Relaxed structures: Al2PBi

Biaxial strain was applied to Al2PBi in the (11-20) plane. Positive strain is tensile. Indices refer to the conventional cell of the ordered crystal (R3m). The atoms and the rest of the lattice relaxed, so that the only stress is the imposed one.

Al2PBi (R3m), -0.75% biaxial strain in the (11-20) plane, relaxed in PBE (VASP):
{"group": "Cm", "cell": {"a": 7.218, "b": 4.22, "c": 7.284, "beta": 109.29}, "sites": [["Al", "2a", 0.0112, 0.5, 0.5314], ["Al", "2a", 0.4908, 0.5, 0.9712], ["Bi", "2a", 0.1224, 0, 0.37], ["P", "2a", 0.1256, 0.5, 0.8773]]}

Al2PBi (R3m), +0.75% biaxial strain in the (11-20) plane, relaxed in PBE (VASP):
{"group": "Cm", "cell": {"a": 7.327, "b": 4.179, "c": 7.394, "beta": 109.29}, "sites": [["Al", "2a", 0.0099, 0.5, 0.5321], ["Al", "2a", 0.4905, 0.5, 0.9723], ["Bi", "2a", 0.1242, 0, 0.3699], ["P", "2a", 0.1254, 0.5, 0.8757]]}

Al2PBi (R3m), +1.5% biaxial strain in the (11-20) plane, relaxed in PBE (VASP):
{"group": "Cm", "cell": {"a": 7.381, "b": 4.161, "c": 7.449, "beta": 109.29}, "sites": [["Al", "2a", 0.0093, 0.5, 0.5325], ["Al", "2a", 0.4904, 0.5, 0.9726], ["Bi", "2a", 0.1249, 0, 0.3699], ["P", "2a", 0.1254, 0.5, 0.875]]}

Al2PBi (R3m), +1.5% biaxial strain in the (11-20) plane, other dimensions held, relaxed in PBE (VASP):
{"group": "Cm", "cell": {"a": 7.381, "b": 4.199, "c": 7.449, "beta": 109.29}, "sites": [["Al", "2a", 0.0097, 0.5, 0.532], ["Al", "2a", 0.4906, 0.5, 0.9725], ["Bi", "2a", 0.1245, 0, 0.3705], ["P", "2a", 0.1252, 0.5, 0.8749]]}
